Relaxed structures: NiGe

The crystal structure of NiGe was changed from P213 to wurtzite, C2/m or NiAs type. The composition was held, and the atoms and the lattice relaxed within each structure's symmetry.

NiGe (P213), relaxed in SCAN+rVV10 (VASP):
{"group": "P2_13", "cell": {"a": 4.63}, "sites": [["Ge", "4a", 0.0922, 0.5922, 0.9078], ["Ni", "4a", 0.1055, 0.1055, 0.1055]]}

NiGe (C2/m), relaxed in r2SCAN (VASP):
{"group": "C2/m", "cell": {"a": 8.07, "b": 3.126, "c": 5.833, "beta": 132.59}, "sites": [["Ge", "4i", 0.0592, 0, 0.787], ["Ni", "4i", 0.2112, 0.5, 0.6463]]}

NiGe (C2/m), relaxed in PBEsol (VASP):
{"group": "C2/m", "cell": {"a": 8.177, "b": 3.017, "c": 5.784, "beta": 131.76}, "sites": [["Ge", "4i", 0.0545, 0, 0.7927], ["Ni", "4i", 0.2071, 0.5, 0.643]]}

NiGe (C2/m), relaxed in SCAN+rVV10 (VASP):
{"group": "C2/m", "cell": {"a": 8.035, "b": 3.076, "c": 5.755, "beta": 132.22}, "sites": [["Ge", "4i", 0.0577, 0, 0.7889], ["Ni", "4i", 0.2099, 0.5, 0.6453]]}

NiGe (P63/mmc), unstable to distortion according to a learned potential, relaxed in SCAN+rVV10 (VASP):
{"group": "P6_3/mmc", "cell": {"a": 3.569, "c": 4.848}, "sites": [["Ge", "2c", "1/3", "2/3", 0.25], ["Ni", "2a", 0, 0, 0]]}
